Relaxed structures: V2NbTa2C5

Films of V2NbTa2C5 with (010) faces were cut to different thicknesses. Each has the bulk's composition, and bare surfaces. Indices refer to the conventional cell of the ordered crystal (Immm). The in-plane lattice was held at the bulk's, and all atoms relaxed.

The (010) surface of V2NbTa2C5 (Immm), 4.4 Å film, relaxed in PBE (Quantum ESPRESSO):
20
Lattice="15.4284 0 0 0 3.0929 0 0 0 15.1915" pbc="T T F"
C 6.113 0 6.304
C 9.315 0 6.304
Nb 7.714 1.546 6.385
Ta 4.559 1.546 6.521
Ta 10.87 1.546 6.521
C 2.962 0 6.573
C 12.466 0 6.573
C 0 0 6.701
V 1.467 1.546 6.825
V 13.962 1.546 6.825
V 6.248 0 8.366
V 9.181 0 8.366
C 7.714 1.546 8.49
C 4.752 1.546 8.619
C 10.676 1.546 8.619
Ta 3.156 0 8.671
Ta 12.273 0 8.671
Nb 0 0 8.806
C 1.601 1.546 8.887
C 13.827 1.546 8.887

The (010) surface of V2NbTa2C5 (Immm), 6.6 Å film, relaxed in PBE (Quantum ESPRESSO):
30
Lattice="15.4284 0 0 0 3.0929 0 0 0 17.383" pbc="T T F"
C 2.996 0 6.437
C 6.134 0 6.442
C 9.295 0 6.442
C 12.432 0 6.437
C 0 0 6.457
Ta 4.585 1.546 6.617
Ta 10.844 1.546 6.617
V 1.486 1.546 6.701
Nb 7.714 1.546 6.65
V 13.943 1.546 6.701
Nb 0 0 8.691
Ta 3.039 0 8.691
V 6.202 0 8.691
V 9.226 0 8.691
Ta 12.389 0 8.691
C 1.534 1.546 8.691
C 4.672 1.546 8.691
C 7.714 1.546 8.691
C 10.756 1.546 8.691
C 13.894 1.546 8.691
V 1.486 1.546 10.682
Nb 7.714 1.546 10.733
V 13.943 1.546 10.682
Ta 4.585 1.546 10.766
Ta 10.844 1.546 10.766
C 0 0 10.926
C 2.996 0 10.946
C 6.134 0 10.941
C 9.295 0 10.941
C 12.432 0 10.946

The (010) surface of V2NbTa2C5 (Immm), 8.8 Å film, relaxed in PBE (Quantum ESPRESSO):
40
Lattice="15.4284 0 0 0 3.0929 0 0 0 19.5745" pbc="T T F"
C 6.123 0 6.415
C 9.305 0 6.415
C 2.968 0 6.486
C 12.46 0 6.486
C 0 0 6.554
Ta 4.561 1.546 6.586
Nb 7.714 1.546 6.585
Ta 10.868 1.546 6.586
V 1.47 1.546 6.755
V 13.958 1.546 6.755
C 4.671 1.546 8.623
C 7.714 1.546 8.581
C 10.758 1.546 8.623
V 6.164 0 8.725
V 9.264 0 8.725
C 1.54 1.546 8.731
C 13.889 1.546 8.731
Nb 0 0 8.824
Ta 3.051 0 8.765
Ta 12.377 0 8.765
C 6.175 0 10.843
C 9.254 0 10.843
V 1.55 1.546 10.849
Ta 4.663 1.546 10.81
Nb 7.714 1.546 10.751
Ta 10.766 1.546 10.81
V 13.878 1.546 10.849
C 0 0 10.994
C 3.044 0 10.952
C 12.385 0 10.952
V 6.244 0 12.82
V 9.184 0 12.82
Nb 0 0 12.989
Ta 3.154 0 12.989
Ta 12.275 0 12.989
C 7.714 1.546 13.02
C 4.746 1.546 13.088
C 10.682 1.546 13.088
C 1.591 1.546 13.16
C 13.837 1.546 13.16
